Relaxed structures: HfZrBiSb

The outermost plane of Bi on both faces of a (11-20) film of HfZrBiSb was replaced by As, Sn or Pb. The film has 40 atoms in its cell. They relaxed, at the in-plane lattice that an earlier step gave it.

A (11-20) film of HfZrBiSb, about 10 Å thick, relaxed in PBEsol:
40
Lattice="13.5123 0 0 0 7.1134 0 0 0 21.2126" pbc="T T F"
Sb 0 3.557 6.224
Sb 6.756 3.557 6.229
Bi 10.192 1.005 6.335
Bi 3.32 6.109 6.335
Zr 5.008 1.388 6.812
Zr 8.504 5.725 6.812
Hf 1.71 1.401 6.885
Hf 11.803 5.713 6.885
Sb 6.756 0 8.432
Zr 8.337 2.287 8.412
Hf 11.952 2.311 8.397
Hf 1.56 4.802 8.397
Zr 5.175 4.826 8.412
Sb 0 0 8.507
Bi 3.385 2.525 8.845
Bi 10.128 4.588 8.845
Hf 1.456 1.122 10.606
Zr 5.32 1.067 10.606
Bi 10.171 1.189 10.606
Sb 0 3.557 10.606
Sb 6.756 3.557 10.606
Bi 3.341 5.924 10.606
Zr 8.193 6.047 10.606
Hf 12.056 5.992 10.606
Bi 3.385 2.525 12.368
Bi 10.128 4.588 12.368
Sb 0 0 12.706
Sb 6.756 0 12.781
Zr 8.337 2.287 12.801
Hf 11.952 2.311 12.815
Hf 1.56 4.802 12.815
Zr 5.175 4.826 12.801
Hf 1.71 1.401 14.328
Hf 11.803 5.713 14.328
Zr 5.008 1.388 14.4
Zr 8.504 5.725 14.4
Bi 10.192 1.005 14.877
Bi 3.32 6.109 14.877
Sb 0 3.557 14.989
Sb 6.756 3.557 14.983

A (11-20) film of HfZrBiSb, about 10 Å thick, relaxed in r2SCAN:
40
Lattice="13.5123 0 0 0 7.1134 0 0 0 21.2126" pbc="T T F"
Sb 6.756 3.557 6.133
Bi 10.196 1.022 6.184
Sb 0 3.557 6.162
Bi 3.316 6.091 6.184
Zr 5.007 1.38 6.729
Zr 8.505 5.733 6.729
Hf 1.706 1.378 6.803
Hf 11.806 5.735 6.803
Zr 8.371 2.29 8.334
Hf 11.912 2.295 8.327
Hf 1.6 4.818 8.327
Zr 5.142 4.823 8.334
Sb 6.756 0 8.401
Sb 0 0 8.48
Bi 3.373 2.49 8.788
Bi 10.14 4.624 8.788
Hf 1.463 1.11 10.606
Zr 5.31 1.065 10.606
Bi 10.168 1.207 10.606
Sb 0 3.557 10.606
Sb 6.756 3.557 10.606
Bi 3.344 5.907 10.606
Zr 8.202 6.048 10.606
Hf 12.049 6.003 10.606
Bi 3.373 2.49 12.424
Bi 10.14 4.624 12.424
Sb 0 0 12.733
Sb 6.756 0 12.812
Zr 8.371 2.29 12.879
Hf 11.912 2.295 12.886
Hf 1.6 4.818 12.886
Zr 5.142 4.823 12.879
Hf 1.706 1.378 14.41
Hf 11.806 5.735 14.41
Zr 5.007 1.38 14.483
Zr 8.505 5.733 14.483
Bi 10.196 1.022 15.029
Bi 3.316 6.091 15.029
Sb 0 3.557 15.051
Sb 6.756 3.557 15.08

A (11-20) film of HfZrBiSb, about 10 Å thick, with As for the outermost Bi, relaxed in PBEsol:
40
Lattice="13.5123 0 0 0 7.1134 0 0 0 21.7632" pbc="T T F"
Sb 0 3.557 6.532
Sb 6.756 3.557 6.524
As 10.193 0.806 6.979
As 3.319 6.307 6.979
Zr 4.995 1.287 7.103
Zr 8.518 5.826 7.103
Hf 1.721 1.3 7.18
Hf 11.792 5.814 7.18
Zr 8.441 2.178 8.543
Hf 11.849 2.194 8.543
Hf 1.663 4.919 8.543
Zr 5.071 4.936 8.543
Sb 6.756 0 8.779
Sb 0 0 8.866
Bi 3.386 2.577 9.073
Bi 10.127 4.537 9.073
Zr 5.278 1.135 10.882
Hf 1.51 1.191 10.882
Bi 10.164 1.169 10.882
Sb 0 3.557 10.882
Sb 6.756 3.557 10.882
Bi 3.348 5.944 10.882
Hf 12.002 5.923 10.882
Zr 8.235 5.979 10.882
Bi 3.386 2.577 12.691
Bi 10.127 4.537 12.691
Sb 0 0 12.898
Sb 6.756 0 12.984
Zr 8.441 2.178 13.221
Hf 11.849 2.194 13.22
Hf 1.663 4.919 13.22
Zr 5.071 4.936 13.221
Hf 1.721 1.3 14.584
Hf 11.792 5.814 14.584
Zr 4.995 1.287 14.661
Zr 8.518 5.826 14.661
As 10.193 0.806 14.784
As 3.319 6.307 14.784
Sb 0 3.557 15.231
Sb 6.756 3.557 15.239

A (11-20) film of HfZrBiSb, about 10 Å thick, with As for the outermost Bi, relaxed in r2SCAN:
40
Lattice="13.5123 0 0 0 7.1134 0 0 0 21.7632" pbc="T T F"
Sb 6.756 3.557 6.436
Sb 0 3.557 6.461
As 10.196 0.833 6.836
As 3.317 6.28 6.836
Zr 4.972 1.289 7.018
Zr 8.541 5.824 7.018
Hf 1.741 1.292 7.087
Hf 11.771 5.822 7.087
Zr 8.482 2.183 8.469
Hf 11.807 2.186 8.468
Hf 1.705 4.928 8.468
Zr 5.03 4.93 8.469
Sb 6.756 0 8.721
Sb 0 0 8.797
Bi 3.369 2.54 9.035
Bi 10.143 4.574 9.035
Zr 5.283 1.13 10.882
Hf 1.488 1.168 10.882
Bi 10.169 1.18 10.882
Sb 0 3.557 10.882
Sb 6.756 3.557 10.882
Bi 3.344 5.933 10.882
Hf 12.024 5.945 10.882
Zr 8.23 5.984 10.882
Bi 3.369 2.54 12.728
Bi 10.143 4.574 12.728
Sb 0 0 12.966
Sb 6.756 0 13.042
Zr 8.482 2.183 13.294
Hf 11.807 2.186 13.295
Hf 1.705 4.928 13.295
Zr 5.03 4.93 13.294
Hf 1.741 1.292 14.676
Zr 4.972 1.289 14.745
Zr 8.541 5.824 14.745
Hf 11.771 5.822 14.676
As 10.196 0.833 14.927
As 3.317 6.28 14.927
Sb 0 3.557 15.302
Sb 6.756 3.557 15.327

A (11-20) film of HfZrBiSb, about 10 Å thick, with Sn for the outermost Bi, relaxed in PBEsol:
40
Lattice="13.5123 0 0 0 7.1134 0 0 0 21.7632" pbc="T T F"
Sb 0 3.557 6.486
Sb 6.756 3.557 6.49
Sn 10.186 0.95 6.846
Sn 3.326 6.163 6.846
Zr 4.992 1.38 7.038
Zr 8.52 5.734 7.038
Hf 1.719 1.397 7.122
Hf 11.794 5.716 7.122
Sb 6.756 0 8.669
Zr 8.335 2.313 8.679
Hf 11.957 2.342 8.687
Hf 1.555 4.771 8.687
Zr 5.178 4.801 8.679
Sb 0 0 8.754
Bi 3.389 2.489 9.119
Bi 10.123 4.624 9.119
Hf 1.431 1.124 10.882
Zr 5.36 1.07 10.882
Bi 10.164 1.185 10.882
Sb 0 3.557 10.882
Sb 6.756 3.557 10.882
Bi 3.349 5.928 10.882
Zr 8.152 6.044 10.882
Hf 12.081 5.99 10.882
Bi 3.389 2.489 12.645
Bi 10.123 4.624 12.645
Sb 0 0 13.01
Sb 6.756 0 13.094
Zr 8.335 2.313 13.085
Hf 11.957 2.342 13.076
Hf 1.555 4.771 13.076
Zr 5.178 4.801 13.085
Hf 1.719 1.397 14.641
Hf 11.794 5.716 14.641
Zr 4.992 1.38 14.725
Zr 8.52 5.734 14.725
Sn 10.186 0.95 14.918
Sn 3.326 6.163 14.918
Sb 0 3.557 15.277
Sb 6.756 3.557 15.273

A (11-20) film of HfZrBiSb, about 10 Å thick, with Sn for the outermost Bi, relaxed in r2SCAN:
40
Lattice="13.5123 0 0 0 7.1134 0 0 0 21.7632" pbc="T T F"
Sb 0 3.557 6.439
Sb 6.756 3.557 6.401
Sn 10.189 0.973 6.656
Sn 3.323 6.14 6.656
Hf 1.712 1.356 7.046
Zr 4.994 1.354 6.957
Zr 8.518 5.76 6.957
Hf 11.8 5.758 7.046
Zr 8.386 2.298 8.576
Hf 11.898 2.306 8.599
Hf 1.615 4.807 8.599
Zr 5.126 4.815 8.576
Sb 0 0 8.747
Sb 6.756 0 8.654
Bi 3.379 2.465 9.05
Bi 10.133 4.649 9.05
Hf 1.451 1.126 10.882
Zr 5.338 1.079 10.882
Bi 10.16 1.197 10.882
Sb 0 3.557 10.882
Sb 6.756 3.557 10.882
Bi 3.352 5.917 10.882
Zr 8.174 6.034 10.882
Hf 12.062 5.988 10.882
Bi 3.379 2.465 12.714
Bi 10.133 4.649 12.714
Sb 0 0 13.017
Sb 6.756 0 13.109
Zr 8.386 2.298 13.187
Hf 11.898 2.306 13.164
Hf 1.615 4.807 13.164
Zr 5.126 4.815 13.187
Hf 1.712 1.356 14.717
Hf 11.8 5.758 14.717
Zr 4.994 1.354 14.806
Zr 8.518 5.76 14.806
Sn 10.189 0.973 15.107
Sn 3.323 6.14 15.107
Sb 0 3.557 15.324
Sb 6.756 3.557 15.362

A (11-20) film of HfZrBiSb, about 10 Å thick, with Pb for the outermost Bi, relaxed in PBEsol:
40
Lattice="13.5123 0 0 0 7.1134 0 0 0 21.7632" pbc="T T F"
Sb 0 3.557 6.471
Sb 6.756 3.557 6.49
Pb 10.188 0.985 6.775
Pb 3.324 6.128 6.775
Zr 4.993 1.403 7.032
Zr 8.519 5.711 7.032
Hf 1.713 1.426 7.122
Hf 11.799 5.687 7.122
Sb 6.756 0 8.649
Sb 0 0 8.738
Zr 8.32 2.327 8.7
Hf 11.977 2.366 8.704
Hf 1.535 4.747 8.704
Zr 5.192 4.786 8.7
Bi 3.393 2.481 9.128
Bi 10.12 4.632 9.128
Hf 1.425 1.109 10.882
Zr 5.369 1.05 10.882
Bi 10.168 1.194 10.882
Sb 0 3.557 10.882
Sb 6.756 3.557 10.882
Bi 3.345 5.92 10.882
Hf 12.087 6.004 10.882
Zr 8.144 6.063 10.882
Bi 3.393 2.481 12.635
Bi 10.12 4.632 12.635
Sb 0 0 13.025
Sb 6.756 0 13.114
Zr 8.32 2.327 13.063
Hf 11.977 2.366 13.06
Hf 1.535 4.747 13.06
Zr 5.192 4.786 13.063
Hf 1.713 1.426 14.642
Hf 11.799 5.687 14.642
Zr 4.993 1.403 14.732
Zr 8.519 5.711 14.732
Pb 10.188 0.985 14.988
Pb 3.324 6.128 14.988
Sb 0 3.557 15.293
Sb 6.756 3.557 15.273

A (11-20) film of HfZrBiSb, about 10 Å thick, with Pb for the outermost Bi, relaxed in r2SCAN:
40
Lattice="13.5123 0 0 0 7.1134 0 0 0 21.7632" pbc="T T F"
Sb 0 3.557 6.423
Sb 6.756 3.557 6.405
Pb 10.191 1.01 6.598
Pb 3.322 6.103 6.598
Hf 1.704 1.383 7.044
Zr 4.998 1.376 6.953
Zr 8.514 5.738 6.953
Hf 11.808 5.731 7.044
Sb 6.756 0 8.638
Zr 8.366 2.317 8.609
Hf 11.927 2.336 8.626
Hf 1.586 4.777 8.626
Zr 5.146 4.796 8.609
Sb 0 0 8.732
Bi 3.38 2.455 9.058
Bi 10.132 4.658 9.058
Hf 1.444 1.109 10.882
Zr 5.346 1.061 10.882
Bi 10.165 1.205 10.882
Sb 0 3.557 10.882
Sb 6.756 3.557 10.882
Bi 3.347 5.908 10.882
Hf 12.069 6.004 10.882
Zr 8.167 6.052 10.882
Bi 3.38 2.455 12.705
Bi 10.132 4.658 12.705
Sb 0 0 13.031
Sb 6.756 0 13.125
Hf 11.927 2.336 13.137
Hf 1.586 4.777 13.137
Zr 8.366 2.317 13.154
Zr 5.146 4.796 13.154
Hf 1.704 1.383 14.719
Hf 11.808 5.731 14.719
Zr 4.998 1.376 14.811
Zr 8.514 5.738 14.811
Pb 10.191 1.01 15.165
Pb 3.322 6.103 15.165
Sb 0 3.557 15.34
Sb 6.756 3.557 15.359
